Relaxed structures: AgBr

Biaxial strain was applied to AgBr in the (001) plane. Positive strain is tensile. The atoms and the rest of the lattice relaxed, so that the only stress is the imposed one.

AgBr (F-43m), relaxed in PBE (VASP):
{"group": "F-43m", "cell": {"a": 6.309}, "sites": [["Ag", "4a", 0, 0, 0], ["Br", "4d", 0.25, 0.25, 0.75]]}

AgBr (F-43m), relaxed in PBEsol+D3(BJ) (GPAW):
{"group": "F-43m", "cell": {"a": 6.068}, "sites": [["Ag", "4a", 0, 0, 0], ["Br", "4c", 0.25, 0.25, 0.25]]}

AgBr (F-43m), +0.5% biaxial strain in the (001) plane, relaxed in PBE (VASP):
{"group": "I-4m2", "cell": {"a": 4.483, "c": 6.255}, "sites": [["Ag", "2a", 0, 0, 0], ["Br", "2d", 0, 0.5, 0.75]]}

AgBr (F-43m), +0.5% biaxial strain in the (001) plane, relaxed in PBEsol+D3(BJ) (GPAW):
{"group": "I-4m2", "cell": {"a": 4.312, "c": 6.009}, "sites": [["Ag", "2a", 0, 0, 0], ["Br", "2d", 0, 0.5, 0.75]]}

AgBr (F-43m), +0.5% biaxial strain in the (001) plane, relaxed in r2SCAN (VASP):
{"group": "I-4m2", "cell": {"a": 4.436, "c": 6.183}, "sites": [["Ag", "2a", 0, 0, 0], ["Br", "2d", 0, 0.5, 0.75]]}

AgBr (F-43m), +1% biaxial strain in the (001) plane, relaxed in PBE (VASP):
{"group": "I-4m2", "cell": {"a": 4.506, "c": 6.201}, "sites": [["Ag", "2a", 0, 0, 0], ["Br", "2d", 0, 0.5, 0.75]]}

AgBr (F-43m), +1% biaxial strain in the (001) plane, relaxed in PBEsol+D3(BJ) (GPAW):
{"group": "I-4m2", "cell": {"a": 4.334, "c": 5.949}, "sites": [["Ag", "2a", 0, 0, 0], ["Br", "2d", 0, 0.5, 0.75]]}

AgBr (F-43m), +1% biaxial strain in the (001) plane, relaxed in r2SCAN (VASP):
{"group": "I-4m2", "cell": {"a": 4.458, "c": 6.123}, "sites": [["Ag", "2a", 0, 0, 0], ["Br", "2c", 0, 0.5, 0.25]]}

AgBr (F-43m), +1.5% biaxial strain in the (001) plane, relaxed in PBE (VASP):
{"group": "I-4m2", "cell": {"a": 4.528, "c": 6.145}, "sites": [["Ag", "2a", 0, 0, 0], ["Br", "2d", 0, 0.5, 0.75]]}

AgBr (F-43m), +1.5% biaxial strain in the (001) plane, relaxed in PBEsol+D3(BJ) (GPAW):
{"group": "I-4m2", "cell": {"a": 4.355, "c": 5.887}, "sites": [["Ag", "2a", 0, 0, 0], ["Br", "2c", 0, 0.5, 0.25]]}

AgBr (F-43m), +1.5% biaxial strain in the (001) plane, relaxed in r2SCAN (VASP):
{"group": "I-4m2", "cell": {"a": 4.48, "c": 6.063}, "sites": [["Ag", "2a", 0, 0, 0], ["Br", "2c", 0, 0.5, 0.25]]}

AgBr (F-43m), +1.5% biaxial strain in the (001) plane, other dimensions held, relaxed in PBE (VASP):
{"group": "I-4m2", "cell": {"a": 4.528, "c": 6.309}, "sites": [["Ag", "2a", 0, 0, 0], ["Br", "2d", 0, 0.5, 0.75]]}

AgBr (F-43m), +1.5% biaxial strain in the (001) plane, other dimensions held, relaxed in PBEsol+D3(BJ) (GPAW):
{"group": "I-4m2", "cell": {"a": 4.355, "c": 6.068}, "sites": [["Ag", "2a", 0, 0, 0], ["Br", "2c", 0, 0.5, 0.25]]}

AgBr (F-43m), +1.5% biaxial strain in the (001) plane, other dimensions held, relaxed in r2SCAN (VASP):
{"group": "I-4m2", "cell": {"a": 4.48, "c": 6.242}, "sites": [["Ag", "2a", 0, 0, 0], ["Br", "2c", 0, 0.5, 0.25]]}
